Relaxed structures: MoTe2

In MoTe2, one Mo atom in 8 was replaced by K or La. All runs used one cell of 24 atoms, in which the atoms and the lattice relaxed.

K substituting for Mo in MoTe2 (P63/mmc), 1 in 8, relaxed in r2SCAN+rVV10 (our DFT code):
{"group": "P-6m2", "cell": {"a": 7.101, "c": 15.05}, "sites": [["K", "1a", 0, 0, 0], ["Mo", "1f", "2/3", "1/3", 0.5], ["Mo", "3j", 0.0854, 0.5427, 0], ["Mo", "3k", 0.1668, 0.3336, 0.5], ["Te", "2g", 0, 0, 0.3809], ["Te", "2i", "2/3", "1/3", 0.0976], ["Te", "6n", 0.1825, 0.365, 0.1464], ["Te", "6n", 0.5004, 0.0009, 0.381]]}

K substituting for Mo in MoTe2 (P63/mmc), 1 in 8, relaxed in rVV10 (VASP):
{"group": "P-6m2", "cell": {"a": 7.229, "c": 15.075}, "sites": [["K", "1a", 0, 0, 0], ["Mo", "1f", "2/3", "1/3", 0.5], ["Mo", "3j", 0.0864, 0.5432, 0], ["Mo", "3k", 0.1669, 0.3337, 0.5], ["Te", "2g", 0, 0, 0.379], ["Te", "2i", "2/3", "1/3", 0.0999], ["Te", "6n", 0.1813, 0.3627, 0.1484], ["Te", "6n", 0.5006, 0.0012, 0.379]]}

La substituting for Mo in MoTe2 (P63/mmc), 1 in 8, spin-polarized, relaxed in r2SCAN+rVV10 (our DFT code):
{"group": "P-6m2", "cell": {"a": 7.271, "c": 14.178}, "sites": [["La", "1a", 0, 0, 0], ["Mo", "1f", "2/3", "1/3", 0.5], ["Mo", "3j", 0.0261, 0.513, 0], ["Mo", "3k", 0.1668, 0.3337, 0.5], ["Te", "2g", 0, 0, 0.3759], ["Te", "2i", "2/3", "1/3", 0.1155], ["Te", "6n", 0.1809, 0.3618, 0.1391], ["Te", "6n", 0.5003, 0.0007, 0.3758]]}

La substituting for Mo in MoTe2 (P63/mmc), 1 in 8, spin-polarized, relaxed in rVV10 (VASP) (doubtful):
{"group": "P-6m2", "cell": {"a": 7.38, "c": 14.234}, "sites": [["La", "1a", 0, 0, 0], ["Mo", "1f", "2/3", "1/3", 0.5], ["Mo", "3j", 0.0488, 0.5244, 0], ["Mo", "3k", 0.167, 0.334, 0.5], ["Te", "2g", 0, 0, 0.3741], ["Te", "2i", "2/3", "1/3", 0.111], ["Te", "6n", 0.1785, 0.3569, 0.1437], ["Te", "6n", 0.5005, 0.001, 0.3738]]}
